Computed properties of VWSi4 (Amm2)

VWSi4 was derived from TiWSi4 (Amm2; itself made from TiSi2 by substitution) by replacing Ti by V.

Method
PBE: plane-wave DFT (VASP), gave the structure
PET-OMat-S: machine-learned potential, relaxed for itself

Computing times, on virtual CPUs of a shared server
Method | k-points | One run
PBE (VASP) | 11×10×11 | 4.8 min on 6 CPUs
PET-OMat-S | n/a | under 1 s on 1 CPU
One run is the wall time to compute the 6-atom cell from scratch, at fixed geometry with those k-points, plus any analysis of its bands, orbitals and charges, which differs between methods.

The density of states is a broadened average over interpolated bands, and can be 20% or more from the value at the Fermi level itself. The spins were started parallel, and another order may lie lower.

Structure
data_VWSi4
_symmetry_space_group_name_H-M 'Amm2'
_symmetry_Int_Tables_number 38
_cell_length_a 4.038
_cell_length_b 3.235
_cell_length_c 12.414
_cell_angle_alpha 90
_cell_angle_beta 90
_cell_angle_gamma 90
loop_
_atom_site_label
_atom_site_fract_x
_atom_site_fract_y
_atom_site_fract_z
Si1 0.5 0 0.44
Si2 0 0 0.5661
Si3 0.5 0 0.7591
Si4 0 0 0.2354
V1 0.5 0 0.1007
W1 0 0 0.8988

Properties
Property | Method and value
Formation energy (eV/atom) | PBE gives −0.134, PET-OMat-S gives −0.193
Spin moment per atom (μB) | PBE gives 0.09
Volume per atom (Å³) | PBE gives 13.52, PET-OMat-S gives 13.44
Bulk modulus (GPa) | PET-OMat-S gives 182
Density of states at E_F (states/eV per atom) | PBE gives 0.67

It has no band gap in PBE, and the states at the Fermi level are mainly V d and W d.

Stability
At 0 K, PET-OMat-S finds no imaginary vibration in a supercell of 24 atoms.